Crystal record: InAlNSb (P21/m)

This crystal was built from InAlPSb (P21/m; itself made from InSb by substitution) by replacing P by N.

Structure relaxed by PBEsol in our DFT code. Relaxed separately: the machine-learned potential PET-OMat-S.

Computing times, on virtual CPUs of a shared AMD EPYC server
Method | k-points | One run
PBEsol (our DFT code) | 11×8×4 | 73 s on 1 CPU
mBEEF (VASP) | 11×8×4 | not given
HSE06 (VASP) | 10×8×4 | not given
PET-OMat-S | n/a | under 1 s on 1 CPU
One run is the wall time to compute the 8-atom cell from scratch, at fixed geometry with those k-points, plus any analysis of its bands, orbitals and charges, which differs between methods. HSE06 (VASP) takes its exact exchange from every second k-point along each axis.

An atom moved by 1.0 Å as the cell relaxed, so its bonds may not be those that it was built with. The cell's proportions changed by 31% as it relaxed. A machine-learned potential finds that this structure, once disturbed, distorts and gains at least 16 meV per atom. The density of states is a broadened average over interpolated bands, and can be 20% or more from the value at the Fermi level itself.

Formation energy (eV/atom): PBEsol gives −0.279, PET-OMat-S gives −0.247
Volume per atom (Å³): PBEsol gives 18.76, PET-OMat-S gives 20.22
Bulk modulus (GPa): PBEsol gives 53, PET-OMat-S gives 52
Density of states at E_F (states/eV per atom): PBEsol gives 0.19

It has no band gap in PBEsol, and the states at the Fermi level are mainly Sb p and In p. It has none in HSE06 either. r2SCAN in the program VASP has no result, as it relaxes the crystal to another structure. The hybrid HSE06 in our DFT code has no result, as it relaxes the crystal to another structure.

At 0 K, PBEsol finds no imaginary vibration at the zone centre.

The crystal is monoclinic (P21/m). Its primitive cell in JSON:
{"lattice_angstrom": [[-3.6135, 0.0, -0.2158], [0.0, -4.0995, 0.0], [1.1895, 0.0, 10.2044]], "species": ["Al", "Al", "N", "N", "In", "In", "Sb", "Sb"], "fractional": [[0.7189, 0.75, 0.4616], [0.2811, 0.25, 0.5384], [0.2551, 0.75, 0.5344], [0.7449, 0.25, 0.4656], [0.2181, 0.75, 0.7643], [0.7819, 0.25, 0.2357], [0.2531, 0.75, 0.1467], [0.7469, 0.25, 0.8533]]}